Computed properties of RuCo (P2/m)

The starting structure is that of Co (Fm-3m), with 1/2 of the Co replaced by Ru in one ordered arrangement.

We optimised the atoms and lattice with plane-wave PBE in VASP, keeping the symmetry. For comparison we relaxed it with the machine-learned potential MACE-MPA-0.

Computing times, on virtual CPUs of a shared server
Method | k-points | One run
PBE (VASP) | 9×15×6 | 3.9 min on 8 CPUs
MACE-MPA-0 | n/a | under 1 s on 1 CPU
One run is the wall time to compute the 6-atom cell from scratch, at fixed geometry with those k-points, plus any analysis of its bands, orbitals and charges, which differs between methods.

The density of states is a broadened average over interpolated bands, and can be 20% or more from the value at the Fermi level itself. The spins were started parallel, and another order may lie lower.

The crystal is monoclinic (P2/m). Its primitive cell in fractional coordinates:
a, b, c = 4.432, 2.609, 6.359 Å; α, β, γ = 90°, 89.68°, 90°
Co 0.8382 0 0.8254
Co 0.1618 0 0.1746
Co 0 0.5 0.5
Ru 0.5 0 0.5
Ru 0.3267 0.5 0.8409
Ru 0.6733 0.5 0.1591

Formation energy (eV/atom): PBE gives 0.167, MACE-MPA-0 gives 0.174
Spin moment per atom (μB): PBE gives 0.41
Volume per atom (Å³): PBE gives 12.25, MACE-MPA-0 gives 12.50
Bulk modulus (GPa): MACE-MPA-0 gives 246
Density of states at E_F (states/eV per atom): PBE gives 1.48

It has no band gap in PBE, and the states at the Fermi level are mainly Co d and Ru d. In Quantum ESPRESSO, PBE converged to another spin state.

At 0 K, MACE-MPA-0 finds no imaginary vibration in a supercell of 48 atoms. In PBE it is unstable against its elements.